RbMgAuS2 (Cmme)

This crystal was derived from RbMgAuTe2 (Cmme) by replacing Te by S.

Method
Our DFT code relaxed the cell in r2SCAN, with our DFT code's soft PAW datasets, plane waves to 500 eV, Gaussian smearing of 0.02 eV. That geometry also served for G0W0@PBE (VASP) and the hybrid HISS+SOC (our DFT code). A copy was also relaxed with PBEsol (our DFT code).

Computing times, on virtual CPUs of a shared AMD EPYC server
Method | k-points | One run
r2SCAN (our DFT code) | 5×5×4 | 54 s on 1 CPU
PBEsol (our DFT code) | 5×5×4 | 37 s on 1 CPU
rSCAN (GPAW) | 5×5×4 | not given
HSE06 (our DFT code) | 3×3×2 | 50 s on 1 CPU
HISS+SOC (our DFT code) | 3×3×2 | 3.2 min on 2 CPUs
G0W0@PBE (VASP) | 3×3×3 | not given
evGW0@r2SCAN (VASP) | 2×2×2 | not given
One run is the wall time to compute the 10-atom cell from scratch, at fixed geometry with those k-points, plus any analysis of its bands, orbitals and charges, which differs between methods.

The G0W0@PBE k-mesh misses a band edge, which was reached by a step of 0.16 eV along the r2SCAN bands. The formation energy's elemental references include the S8 molecule. HISS is a doubly range-separated hybrid on PBE, with exact exchange only at middle range.

Properties
Property | r2SCAN | G0W0@PBE | PBEsol | HISS+SOC
Band gap (eV) | 2.62 | 3.22 | 2.06 | 3.17
Formation energy (eV/atom) | −1.207 | n/a | −1.028 | n/a
Volume per atom (Å³) | 25.85 | n/a | 24.94 | n/a
Long-wavelength refractive index | 2.08 | n/a | 2.22 | n/a
Highest TO phonon at Γ (cm⁻¹) | 376 | n/a | 370 | n/a

In r2SCAN the gap is direct; the valence edge is mainly Au d, S p and Au s; the conduction edge is mainly Au p, Rb d and Rb s. The self-consistent evGW0@r2SCAN in the program VASP gives a band gap of 3.54 eV.

Stability
At 0 K, r2SCAN finds a vibration that is very soft or unstable.

Structure
{"space_group": "Cmme (No. 67)", "abc_angstrom": [6.367, 13.878, 5.85], "angles": [90, 90, 90], "sites": [["Mg", "4a", 0.25, 0, 0], ["Rb", "4g", 0, 0.25, 0.7226], ["S", "8m", 0, 0.1092, 0.1983], ["Au", "4d", 0, 0, 0.5]]}